Relaxed structures: Y2Cr2CSi2

One point defect at a time was put into Y2Cr2CSi2: Si vacancy; Cr-on-Y antisite. The perfect cell has 28 atoms. Its lattice was held, and the atoms relaxed.

A neutral Si vacancy in Y2Cr2CSi2 (C2/m), 28-atom cell, relaxed in r2SCAN:
27
Lattice="0 -7.4462 0 4.0491 -3.7231 -5.6777 6.4913 3.7231 5.6601" pbc="T T T"
Y 3.616 -9.294 -4.067
Y 3.616 -5.599 -4.067
Si 2.781 -7.446 -1.867
Si 8.058 -5.567 -1.816
Si 8.058 -1.879 -1.816
Y 5.681 -7.446 -1.639
Y 5.64 -3.723 -1.631
Cr 8.719 -7.446 -0.471
Cr 8.745 -3.723 -0.44
Cr 3.347 -5.571 -0.346
Cr 3.347 -1.875 -0.346
C 0.025 -7.446 -0.032
C 5.225 -5.569 0.011
C 0.096 -3.723 -0.03
C 5.225 -1.877 0.011
Cr 7.079 -5.555 0.393
Cr 1.966 -3.723 0.408
Cr 7.079 -1.892 0.393
Cr 1.89 0 0.414
Y 4.827 -3.723 1.695
Y 4.825 0 1.672
Si 7.731 0 1.719
Si 7.761 -3.723 1.79
Si 2.476 -5.59 1.878
Si 2.476 -1.856 1.878
Y 6.977 -1.827 3.957
Y 6.977 1.827 3.957

A neutral Si vacancy in Y2Cr2CSi2 (C2/m), 28-atom cell, relaxed in PBEsol:
27
Lattice="0 -7.3686 0 4.0119 -3.6843 -5.6237 6.4688 3.6843 5.6328" pbc="T T T"
Y 3.586 -9.201 -4.015
Y 3.586 -5.537 -4.015
Si 2.76 -7.369 -1.834
Si 8.002 -5.508 -1.791
Si 8.002 -1.86 -1.791
Y 5.645 -7.369 -1.619
Y 5.611 -3.684 -1.614
Cr 8.654 -7.369 -0.435
Cr 3.34 -5.486 -0.364
Cr 8.692 -3.684 -0.412
Cr 3.34 -1.883 -0.364
C 0.021 -7.369 -0.024
C 5.199 -5.509 0.02
C 0.087 -3.684 -0.024
C 5.199 -1.859 0.02
Cr 7.046 -5.507 0.414
Cr 1.954 -3.684 0.406
Cr 7.046 -1.862 0.414
Cr 1.866 0 0.416
Y 4.808 -3.684 1.692
Y 4.806 0 1.664
Si 7.72 -3.684 1.805
Si 7.704 0 1.765
Si 2.472 -5.534 1.858
Si 2.472 -1.834 1.858
Y 6.933 -1.817 3.952
Y 6.933 1.817 3.952

A neutral Cr-on-Y antisite in Y2Cr2CSi2 (C2/m), 28-atom cell, spin-polarized, relaxed in r2SCAN (doubtful):
28
Lattice="0 -7.4462 0 4.0491 -3.7231 -5.6777 6.4913 3.7231 5.6601" pbc="T T T"
Y 3.619 -9.323 -4.005
Y 3.619 -5.569 -4.005
Si 2.807 -7.446 -1.868
Si 8.04 -5.566 -1.884
Si 8.04 -1.881 -1.884
Si 2.809 -3.723 -1.833
Y 5.728 -7.446 -1.693
Cr 5.687 -3.723 -1.429
Cr 8.684 -7.446 -0.478
Cr 3.431 -5.565 -0.453
Cr 3.431 -1.881 -0.453
Cr 8.663 -3.723 -0.449
C 5.291 -5.52 -0.06
C 5.291 -1.927 -0.06
C 0.006 -7.446 -0.007
C 10.517 -3.723 -0.004
Cr 7.133 -5.544 0.398
Cr 7.133 -1.903 0.398
Cr 1.865 0 0.402
Cr 1.841 -3.723 0.463
Y 4.833 0 1.618
Y 4.807 -3.723 1.655
Si 7.741 0 1.809
Si 2.468 -5.644 1.868
Si 7.763 -3.723 1.858
Si 2.468 -1.802 1.868
Y 6.926 -1.854 3.991
Y 6.926 1.854 3.991

A neutral Cr-on-Y antisite in Y2Cr2CSi2 (C2/m), 28-atom cell, spin-polarized, relaxed in PBEsol:
28
Lattice="0 -7.3686 0 4.0119 -3.6843 -5.6237 6.4688 3.6843 5.6328" pbc="T T T"
C 4.01 -7.369 -5.613
Y 3.598 -9.226 -3.972
Y 3.598 -5.511 -3.972
Si 2.785 -7.369 -1.814
Si 7.966 -5.486 -1.83
Si 2.835 -3.684 -1.822
Si 7.966 -1.883 -1.83
Y 5.674 -7.369 -1.663
Cr 5.581 -3.684 -1.282
Cr 8.618 -7.369 -0.447
Cr 3.404 -5.489 -0.431
Cr 8.62 -3.684 -0.407
Cr 3.404 -1.88 -0.431
C 5.259 -5.434 -0.049
C 5.259 -1.935 -0.049
Cr 7.097 -5.459 0.401
Cr 1.86 -3.684 0.428
Cr 7.097 -1.909 0.401
Cr 1.844 0 0.376
Y 4.832 0 1.604
Y 4.787 -3.684 1.689
Si 2.467 -5.586 1.828
Si 2.467 -1.782 1.828
Si 7.717 0 1.778
Si 7.744 -3.684 1.855
Y 6.892 -1.831 3.973
Y 6.892 1.831 3.973
C 6.459 -3.684 5.606
